Relaxed structures: ZrIrAs

Films of ZrIrAs with (110) faces were cut to different thicknesses. Each has the bulk's composition, and bare surfaces. Indices refer to the conventional cell of the ordered crystal (F-43m). The in-plane lattice was held at the bulk's, and all atoms relaxed.

The (110) surface of ZrIrAs (F-43m), 4.3 Å film, relaxed in r2SCAN:
6
Lattice="4.33 0 0 0 6.1236 0 0 0 15.1525" pbc="T T F"
As 2.165 0.033 6.478
Zr 2.165 3.02 6.563
Ir 0 4.602 6.627
Ir 2.165 1.54 8.526
Zr 0 6.082 8.59
As 0 3.095 8.675

The (110) surface of ZrIrAs (F-43m), 4.3 Å film, relaxed in PBEsol:
6
Lattice="4.3038 0 0 0 6.0866 0 0 0 15.1525" pbc="T T F"
As 2.152 0.002 6.502
Zr 2.152 3.008 6.54
Ir 0 4.599 6.632
Ir 2.152 1.556 8.52
Zr 0 6.051 8.612
As 0 3.045 8.65

The (110) surface of ZrIrAs (F-43m), 8.6 Å film, relaxed in r2SCAN:
12
Lattice="4.33 0 0 0 6.1236 0 0 0 19.4576" pbc="T T F"
As 2.165 0.029 6.442
Zr 2.165 3.003 6.502
Ir 0 4.524 6.644
Zr 0 0.029 8.598
As 0 3.053 8.642
Ir 2.165 1.61 8.669
Ir 0 4.672 10.789
As 2.165 6.115 10.816
Zr 2.165 3.09 10.86
Ir 2.165 1.462 12.814
As 0 3.091 13.015
Zr 0 6.064 12.956

The (110) surface of ZrIrAs (F-43m), 8.6 Å film, relaxed in PBEsol:
12
Lattice="4.3038 0 0 0 6.0866 0 0 0 19.4576" pbc="T T F"
As 2.152 0.01 6.471
Zr 2.152 2.99 6.509
Ir 0 4.511 6.657
Zr 0 0.027 8.612
Ir 2.152 1.598 8.661
As 0 3.037 8.651
Zr 2.152 3.071 10.846
Ir 0 4.641 10.796
As 2.152 6.08 10.807
Ir 2.152 1.468 12.8
Zr 0 6.033 12.948
As 0 3.053 12.987

The (110) surface of ZrIrAs (F-43m), 12.9 Å film, relaxed in r2SCAN:
18
Lattice="4.33 0 0 0 6.1236 0 0 0 23.7627" pbc="T T F"
As 2.165 0.013 6.432
Zr 2.165 2.988 6.486
Ir 0 4.509 6.638
Zr 0 0.006 8.594
As 0 3.037 8.634
Ir 2.165 1.596 8.654
As 2.165 0.026 10.8
Zr 2.165 3.103 10.809
Ir 0 4.624 10.791
Zr 0 0.042 12.954
Ir 2.165 1.562 12.971
As 0 3.088 12.962
Ir 0 4.657 15.108
As 2.165 6.099 15.129
Zr 2.165 3.068 15.168
Ir 2.165 1.447 17.125
As 0 3.075 17.33
Zr 0 6.05 17.277

The (110) surface of ZrIrAs (F-43m), 12.9 Å film, relaxed in PBEsol:
18
Lattice="4.3038 0 0 0 6.0866 0 0 0 23.7627" pbc="T T F"
Zr 2.152 2.974 6.505
As 2.152 6.079 6.477
Ir 0 4.493 6.663
Zr 0 0.009 8.618
Ir 2.152 1.586 8.663
As 0 3.023 8.658
As 2.152 0.026 10.807
Zr 2.152 3.083 10.812
Ir 0 4.595 10.802
Zr 0 0.04 12.95
Ir 2.152 1.552 12.961
As 0 3.07 12.956
Zr 2.152 3.053 15.145
Ir 0 4.629 15.1
As 2.152 6.066 15.105
Ir 2.152 1.45 17.099
As 0 3.035 17.285
Zr 0 6.017 17.258

The (110) surface of ZrIrAs (F-43m), 17.2 Å film, relaxed in r2SCAN:
24
Lattice="4.33 0 0 0 6.1236 0 0 0 28.0678" pbc="T T F"
As 2.165 0.011 6.423
Zr 2.165 2.985 6.475
Ir 0 4.501 6.629
Ir 2.165 1.588 8.643
As 0 3.029 8.623
Zr 0 6.122 8.583
As 2.165 0.021 10.788
Zr 2.165 3.096 10.796
Ir 0 4.613 10.785
Zr 0 0.02 12.948
Ir 2.165 1.553 12.958
As 0 3.078 12.952
As 2.165 0.016 15.115
Zr 2.165 3.082 15.12
Ir 0 4.615 15.109
Zr 0 0.034 17.272
Ir 2.165 1.551 17.283
As 0 3.083 17.28
Ir 0 4.65 19.425
As 2.165 6.091 19.445
Zr 2.165 3.061 19.485
Ir 2.165 1.439 21.439
As 0 3.073 21.645
Zr 0 6.047 21.593

The (110) surface of ZrIrAs (F-43m), 17.2 Å film, relaxed in PBEsol:
24
Lattice="4.3038 0 0 0 6.0866 0 0 0 28.0678" pbc="T T F"
Zr 2.152 2.967 6.506
As 2.152 6.072 6.478
Ir 0 4.487 6.664
Zr 0 0.001 8.619
Ir 2.152 1.578 8.663
As 0 3.016 8.658
As 2.152 0.021 10.808
Zr 2.152 3.076 10.811
Ir 0 4.585 10.807
Zr 0 0.022 12.955
Ir 2.152 1.546 12.963
As 0 3.061 12.959
As 2.152 0.018 15.109
Zr 2.152 3.066 15.112
Ir 0 4.589 15.105
Zr 0 0.032 17.256
Ir 2.152 1.542 17.261
As 0 3.064 17.26
Zr 2.152 3.044 19.449
Ir 0 4.622 19.404
As 2.152 6.06 19.41
Ir 2.152 1.443 21.404
As 0 3.029 21.59
Zr 0 6.01 21.562
